LiTb2Co5B2 (P4/mbm)

The starting structure is that of Sc2Ir5GaB2 (P4/mbm), with Sc replaced by Tb, Ir replaced by Co, and Ga replaced by Li.

Method
VASP relaxed the atoms and the lattice in PBE, with PBE PAW potentials (Li_sv, B, Co, Tb_3), a 520 eV cutoff, Gaussian smearing of 0.1 eV and 3×3×9 k-points along the computed cell's own vectors. The spins are collinear and spin–orbit coupling is left out, so no moment has an orbital part. An atom's moment is the part within a sphere round it, so the atoms' moments needn't add up to the cell's.

Computing times, on virtual CPUs of a shared Intel Xeon server
Method | k-points | Work | Runs | Total CPU time
PBE (VASP) | 3×3×9 | 1 cell of 20 atoms, relaxed | 7 | 2.8 h
A total includes any relaxation, mostly from another method's geometry, and further runs for band edges, spin states, other properties or references, whose cells and meshes can differ.

The 4f electrons of Tb are frozen in the core, as in Tb³⁺, so no computed moment includes theirs. By Hund's rules the free ion has 9 μB, from spin and orbit together, and a crystal's field can lower that. The PBE formation energy is against the pure elements, each relaxed by the same method, and has no fitted corrections. In a test on known compounds, such values lay typically 0.05 eV per atom from measured enthalpies, and over 0.18 in one case of ten. It doesn't show whether the crystal is stable against other compounds.

Structure
The crystal is tetragonal, P4/mbm (No. 127), with a = 9.115 Å, c = 3.063 Å. These and the sites are of the conventional cell, and the computed one has 20 atoms.

Element | Site | Position | Spin moment in PBE, without the 4f electrons of Tb (μB)
Li | 2a | 0, 0, 0 | 0.00
B | 4g | 0.3820, 0.1180, 0 | 0.00
Co | 8j | 0.2342, 0.0687, 1/2 | 0.00
Co | 2c | 0, 1/2, 1/2 | 0.00
Tb | 4g | 0.1782, 0.3218, 0 | 0.00

Results
Property | Method and value
Net spin moment of the 20-atom cell, without the 4f electrons of Tb | PBE gives 0.00 μB
Formation energy | PBE gives −0.186 eV/atom
Volume | PBE gives 12.72 Å³ per atom

In PBE the state given has no atom with a moment of 0.1 μB or more, and no gap or one of under 0.1 eV. Its spins started with sizes of 2.5 μB on Co. The crystal was first relaxed from a start with parallel spins, and two other patterns of signs were then tried at that geometry. Both ended with much the same moments as the first. An order that wasn't tried may lie lower. The relaxation kept the symmetry of the atoms and their starting spins. Any distortions of under 0.02 Å were then averaged out.